Relaxed structures: HfNi2Si2

In HfNi2Si2, one Hf atom in 5 was replaced by Ru, La or Au. All runs used one cell of 25 atoms, in which the atoms and the lattice relaxed.

HfNi2Si2 (I4/mmm), relaxed in HSE12 (our DFT code):
{"group": "I4/mmm", "cell": {"a": 3.74, "c": 9.503}, "sites": [["Hf", "2a", 0, 0, 0], ["Ni", "4d", 0, 0.5, 0.25], ["Si", "4e", 0, 0, 0.3788]]}

Ru substituting for Hf in HfNi2Si2 (I4/mmm), 1 in 5, relaxed in r2SCAN (our DFT code):
{"group": "I4/m", "cell": {"a": 8.155, "c": 9.847}, "sites": [["Hf", "8h", 0.0973, 0.6982, 0.5], ["Ni", "4d", 0, 0.5, 0.25], ["Ni", "16i", 0.1009, 0.2022, 0.2541], ["Ru", "2a", 0, 0, 0], ["Si", "4e", 0, 0, 0.3842], ["Si", "16i", 0.0971, 0.7082, 0.1171]]}

Ru substituting for Hf in HfNi2Si2 (I4/mmm), 1 in 5, relaxed in PBEsol (our DFT code):
{"group": "I4/m", "cell": {"a": 8.124, "c": 9.841}, "sites": [["Hf", "8h", 0.0974, 0.6983, 0.5], ["Ni", "4d", 0, 0.5, 0.25], ["Ni", "16i", 0.101, 0.2022, 0.2543], ["Ru", "2a", 0, 0, 0], ["Si", "4e", 0, 0, 0.3845], ["Si", "16i", 0.0969, 0.7083, 0.1168]]}

Ru substituting for Hf in HfNi2Si2 (I4/mmm), 1 in 5, relaxed in optPBE-vdW (VASP):
{"group": "I4/m", "cell": {"a": 8.269, "c": 9.911}, "sites": [["Hf", "8h", 0.0982, 0.6982, 0.5], ["Ni", "4d", 0, 0.5, 0.25], ["Ni", "16i", 0.1009, 0.2023, 0.2542], ["Ru", "2a", 0, 0, 0], ["Si", "4e", 0, 0, 0.3845], ["Si", "16i", 0.0972, 0.7078, 0.1167]]}

Ru substituting for Hf in HfNi2Si2 (I4/mmm), 1 in 5, relaxed in HSE06 (our DFT code):
{"group": "I4/m", "cell": {"a": 8.175, "c": 9.778}, "sites": [["Hf", "8h", 0.0965, 0.6982, 0.5], ["Ni", "4d", 0, 0.5, 0.25], ["Ni", "16i", 0.1008, 0.2022, 0.2536], ["Ru", "2a", 0, 0, 0], ["Si", "4e", 0, 0, 0.3833], ["Si", "16i", 0.0975, 0.7087, 0.1181]]}

Ru substituting for Hf in HfNi2Si2 (I4/mmm), 1 in 5, relaxed in HSE12 (our DFT code):
{"group": "I4/m", "cell": {"a": 8.167, "c": 9.739}, "sites": [["Hf", "8h", 0.0961, 0.6982, 0.5], ["Ni", "4d", 0, 0.5, 0.25], ["Ni", "16i", 0.1006, 0.2022, 0.2532], ["Ru", "2a", 0, 0, 0], ["Si", "4e", 0, 0, 0.383], ["Si", "16i", 0.0979, 0.7086, 0.1185]]}

La substituting for Hf in HfNi2Si2 (I4/mmm), 1 in 5, relaxed in r2SCAN (our DFT code):
{"group": "I4/m", "cell": {"a": 8.518, "c": 9.567}, "sites": [["Hf", "8h", 0.1029, 0.7035, 0.5], ["La", "2a", 0, 0, 0], ["Ni", "4d", 0, 0.5, 0.25], ["Ni", "16i", 0.1012, 0.2014, 0.2516], ["Si", "4e", 0, 0, 0.3777], ["Si", "16i", 0.1004, 0.694, 0.1218]]}

La substituting for Hf in HfNi2Si2 (I4/mmm), 1 in 5, relaxed in PBEsol (our DFT code):
{"group": "I4/m", "cell": {"a": 8.48, "c": 9.548}, "sites": [["Hf", "8h", 0.1028, 0.7031, 0.5], ["La", "2a", 0, 0, 0], ["Ni", "4d", 0, 0.5, 0.25], ["Ni", "16i", 0.1011, 0.2013, 0.2517], ["Si", "4e", 0, 0, 0.378], ["Si", "16i", 0.1002, 0.6947, 0.1216]]}

La substituting for Hf in HfNi2Si2 (I4/mmm), 1 in 5, relaxed in optPBE-vdW (VASP):
{"group": "I4/m", "cell": {"a": 8.617, "c": 9.643}, "sites": [["Hf", "8h", 0.103, 0.7032, 0.5], ["La", "2a", 0, 0, 0], ["Ni", "4d", 0, 0.5, 0.25], ["Ni", "16i", 0.1012, 0.2013, 0.2518], ["Si", "4e", 0, 0, 0.3785], ["Si", "16i", 0.1003, 0.6941, 0.1211]]}

La substituting for Hf in HfNi2Si2 (I4/mmm), 1 in 5, relaxed in HSE06 (our DFT code):
{"group": "I4/m", "cell": {"a": 8.562, "c": 9.469}, "sites": [["Hf", "8h", 0.103, 0.7029, 0.5], ["La", "2a", 0, 0, 0], ["Ni", "4d", 0, 0.5, 0.25], ["Ni", "16i", 0.1016, 0.201, 0.2526], ["Si", "4e", 0, 0, 0.3766], ["Si", "16i", 0.0998, 0.6945, 0.1234]]}

La substituting for Hf in HfNi2Si2 (I4/mmm), 1 in 5, relaxed in HSE12 (our DFT code):
{"group": "I4/m", "cell": {"a": 8.568, "c": 9.412}, "sites": [["Hf", "8h", 0.103, 0.7027, 0.5], ["La", "2a", 0, 0, 0], ["Ni", "4d", 0, 0.5, 0.25], ["Ni", "16i", 0.1018, 0.2009, 0.253], ["Si", "4e", 0, 0, 0.3761], ["Si", "16i", 0.0996, 0.6946, 0.1242]]}

Au substituting for Hf in HfNi2Si2 (I4/mmm), 1 in 5, relaxed in r2SCAN (our DFT code):
{"group": "I4/m", "cell": {"a": 8.359, "c": 9.609}, "sites": [["Au", "2a", 0, 0, 0], ["Hf", "8h", 0.1018, 0.7022, 0.5], ["Ni", "4d", 0, 0.5, 0.25], ["Ni", "16i", 0.0999, 0.2013, 0.2468], ["Si", "4e", 0, 0, 0.3805], ["Si", "16i", 0.1018, 0.6974, 0.1204]]}

Au substituting for Hf in HfNi2Si2 (I4/mmm), 1 in 5, relaxed in PBEsol (our DFT code):
{"group": "I4/m", "cell": {"a": 8.318, "c": 9.61}, "sites": [["Au", "2a", 0, 0, 0], ["Hf", "8h", 0.1016, 0.702, 0.5], ["Ni", "4d", 0, 0.5, 0.25], ["Ni", "16i", 0.0998, 0.2012, 0.2466], ["Si", "4e", 0, 0, 0.3808], ["Si", "16i", 0.1019, 0.6975, 0.12]]}

Au substituting for Hf in HfNi2Si2 (I4/mmm), 1 in 5, relaxed in optPBE-vdW (VASP):
{"group": "I4/m", "cell": {"a": 8.478, "c": 9.666}, "sites": [["Au", "2a", 0, 0, 0], ["Hf", "8h", 0.103, 0.702, 0.5], ["Ni", "4d", 0, 0.5, 0.25], ["Ni", "16i", 0.0997, 0.201, 0.2463], ["Si", "4e", 0, 0, 0.3808], ["Si", "16i", 0.1022, 0.6965, 0.12]]}

Au substituting for Hf in HfNi2Si2 (I4/mmm), 1 in 5, relaxed in HSE06 (our DFT code):
{"group": "I4/m", "cell": {"a": 8.413, "c": 9.485}, "sites": [["Au", "2a", 0, 0, 0], ["Hf", "8h", 0.1019, 0.7026, 0.5], ["Ni", "4d", 0, 0.5, 0.25], ["Ni", "16i", 0.0999, 0.2006, 0.2454], ["Si", "4e", 0, 0, 0.3793], ["Si", "16i", 0.1029, 0.6963, 0.1227]]}

Au substituting for Hf in HfNi2Si2 (I4/mmm), 1 in 5, relaxed in HSE12 (our DFT code):
{"group": "I4/m", "cell": {"a": 8.41, "c": 9.443}, "sites": [["Au", "2a", 0, 0, 0], ["Hf", "8h", 0.1017, 0.7028, 0.5], ["Ni", "4d", 0, 0.5, 0.25], ["Ni", "16i", 0.0999, 0.2004, 0.245], ["Si", "4e", 0, 0, 0.379], ["Si", "16i", 0.1032, 0.696, 0.1233]]}
